Relaxed structures: Mg3ZnGe2Si2N8

In Mg3ZnGe2Si2N8, every Zn atom was replaced by Cd or Sn. Each began in the structure of Mg3ZnGe2Si2N8, and the atoms and the lattice relaxed within its symmetry.

Mg3ZnGe2Si2N8 (P1), relaxed in PBE (SIESTA):
16
Lattice="-0.0213 0.0013 -5.4378 -0.0012 -5.1456 0.0012 -6.5944 -0.0014 0.0053" pbc="T T T"
N -2.717 -1.78 -5.119
Mg -5.768 -5.133 -5.01
N -5.604 -2.126 -4.952
Si -2.516 -0.012 -5.043
N -2.368 -4.638 -3.354
Zn -2.525 -2.587 -3.206
Ge -5.749 -2.617 -3.115
N -5.868 -4.501 -3.025
N -0.76 -1.924 -2.409
Ge -0.868 -0.034 -2.329
Mg -4.062 -5.134 -2.236
N -4.224 -2.097 -2.086
N -1.025 -4.699 -0.492
Si -4.098 -2.6 -0.375
Mg -0.876 -2.562 -0.419
N -3.91 -4.361 -0.281

Mg3CdGe2Si2N8 (P1), relaxed in PBEsol (VASP):
16
Lattice="-0.0231 -0.0025 -5.4263 -0.0064 -5.1523 -0.0023 -6.5971 -0.0081 0.003" pbc="T T T"
N -2.715 -1.763 -5.266
Si -2.512 -0.026 -5.071
Mg -5.777 -5.147 -4.993
N -5.595 -2.126 -4.897
N -2.367 -4.814 -3.351
Cd -2.537 -2.596 -3.184
Ge -5.763 -2.629 -3.102
N -5.897 -4.484 -3.027
N -0.655 -1.883 -2.341
Ge -0.841 -0.043 -2.313
Mg -4.095 -0.007 -2.222
N -4.351 -2.077 -2.04
N -1.027 -4.683 -0.511
Si -4.128 -2.599 -0.382
Mg -0.842 -2.566 -0.42
N -3.914 -4.353 -0.284

Mg3CdGe2Si2N8 (P1), relaxed in PBE (SIESTA):
16
Lattice="-0.0241 -0.0015 -5.4985 -0.0066 -5.2172 -0.0014 -6.6966 -0.0082 0.0022" pbc="T T T"
N -2.76 -1.778 -5.345
Mg -5.86 -5.211 -5.062
Si -2.553 -0.023 -5.144
N -5.678 -2.154 -4.971
N -2.413 -4.873 -3.403
Cd -2.585 -2.622 -3.232
N -5.972 -4.553 -3.069
Ge -5.848 -2.662 -3.14
N -0.678 -1.919 -2.368
Ge -0.855 -0.043 -2.348
Mg -4.149 -0.005 -2.246
N -4.413 -2.098 -2.058
N -1.044 -4.744 -0.507
Si -4.186 -2.631 -0.383
Mg -0.858 -2.598 -0.421
N -3.967 -4.401 -0.284

Mg3SnGe2Si2N8 (P1), relaxed in r2SCAN (VASP):
16
Lattice="-0.0892 -0.0378 -5.4731 -0.0133 -5.2615 -0.0357 -6.5824 -0.017 -0.0771" pbc="T T T"
Si -2.602 -0.071 -5.182
Mg -5.857 -5.285 -5.109
N -5.655 -2.174 -5.004
N -2.408 -0.24 -3.411
Sn -2.469 -2.479 -3.29
N -5.94 -4.566 -3.155
Ge -5.783 -2.706 -3.21
Mg -4.149 -5.279 -2.289
Ge -0.859 -0.053 -2.301
N -4.37 -2.144 -2.155
N -0.569 -1.878 -2.238
N -1.052 -4.741 -0.544
Si -4.153 -2.634 -0.484
Mg -0.856 -2.645 -0.396
N -3.924 -4.39 -0.347
N -2.743 -1.711 -0.105

Mg3SnGe2Si2N8 (P1), relaxed in PBEsol (VASP):
16
Lattice="-0.0853 -0.0318 -5.4746 -0.0129 -5.2576 -0.03 -6.5952 -0.0165 -0.0722" pbc="T T T"
Si -2.6 -0.059 -5.176
Mg -5.865 -5.277 -5.104
N -5.664 -2.165 -4.999
N -2.412 -0.228 -3.403
Sn -2.474 -2.489 -3.289
Ge -5.792 -2.701 -3.207
N -5.952 -4.56 -3.146
Mg -4.157 -5.272 -2.28
Ge -0.862 -0.048 -2.301
N -4.377 -2.14 -2.151
N -0.572 -1.876 -2.244
N -1.049 -4.735 -0.537
Si -4.16 -2.632 -0.475
Mg -0.853 -2.639 -0.395
N -3.933 -4.388 -0.335
N -2.74 -1.711 -0.1

Mg3SnGe2Si2N8 (P1), relaxed in PBE (SIESTA):
16
Lattice="-0.0863 -0.0268 -5.5654 -0.0126 -5.3213 -0.0253 -6.706 -0.0159 -0.0729" pbc="T T T"
Si -2.644 -0.051 -5.271
Mg -5.955 -5.334 -5.184
N -5.753 -2.186 -5.082
N -2.466 -0.209 -3.469
Ge -5.887 -2.731 -3.252
Sn -2.528 -2.534 -3.348
N -6.038 -4.628 -3.196
Mg -4.221 -5.335 -2.304
N -0.594 -1.912 -2.275
Ge -0.877 -0.048 -2.341
N -4.462 -2.156 -2.163
N -1.065 -4.793 -0.529
Si -4.225 -2.659 -0.474
Mg -0.863 -2.666 -0.398
N -3.991 -4.434 -0.336
N -2.786 -1.721 -0.126

Mg3CdGe2Si2N8 (P1), held on the lattice of Mg3ZnGe2Si2N8, relaxed in r2SCAN (VASP):
16
Lattice="-0.0201 0.001 -5.3691 -0.0015 -5.0768 0.001 -6.4885 -0.0018 0.0062" pbc="T T T"
N -2.656 -1.735 -5.22
Si -2.467 -0.021 -5.017
Mg -5.673 -5.061 -4.937
N -5.502 -2.078 -4.843
N -2.331 -4.756 -3.309
Cd -2.499 -2.555 -3.152
Ge -5.665 -2.583 -3.069
N -5.786 -4.419 -2.999
N -0.642 -1.861 -2.299
Ge -0.824 -0.041 -2.281
Mg -4.031 -5.076 -2.192
N -4.282 -2.03 -2.011
N -0.996 -4.602 -0.494
Si -4.06 -2.554 -0.381
Mg -0.817 -2.525 -0.408
N -3.851 -4.287 -0.283

Mg3CdGe2Si2N8 (P1), held on the lattice of Mg3ZnGe2Si2N8, relaxed in PBEsol (VASP):
16
Lattice="-0.0206 0.0021 -5.3707 -0.0019 -5.0834 0.002 -6.4988 -0.0022 0.0056" pbc="T T T"
N -2.661 -1.739 -5.21
Si -2.47 -0.018 -5.016
Mg -5.684 -5.069 -4.941
N -5.517 -2.081 -4.847
N -2.331 -4.748 -3.306
Cd -2.502 -2.559 -3.152
Ge -5.676 -2.586 -3.072
N -5.795 -4.424 -2.999
N -0.649 -1.863 -2.305
Ge -0.825 -0.038 -2.282
Mg -4.034 -5.081 -2.196
N -4.283 -2.034 -2.018
N -0.996 -4.61 -0.495
Si -4.067 -2.56 -0.379
Mg -0.823 -2.531 -0.405
N -3.86 -4.297 -0.281

Mg3CdGe2Si2N8 (P1), held on the lattice of Mg3ZnGe2Si2N8, relaxed in PBE (SIESTA):
16
Lattice="-0.0213 0.0011 -5.4378 -0.0012 -5.1456 0.0011 -6.5944 -0.0014 0.0052" pbc="T T T"
N -2.703 -1.755 -5.284
Si -2.508 -0.017 -5.083
Mg -5.76 -5.133 -5.008
N -5.596 -2.108 -4.917
N -2.374 -4.805 -3.354
Cd -2.549 -2.585 -3.196
Ge -5.759 -2.618 -3.108
N -5.867 -4.491 -3.039
N -0.671 -1.899 -2.331
Ge -0.839 -0.039 -2.315
Mg -4.087 -5.142 -2.22
N -4.343 -2.053 -2.035
N -1.01 -4.669 -0.491
Si -4.123 -2.59 -0.38
Mg -0.838 -2.562 -0.407
N -3.91 -4.343 -0.282
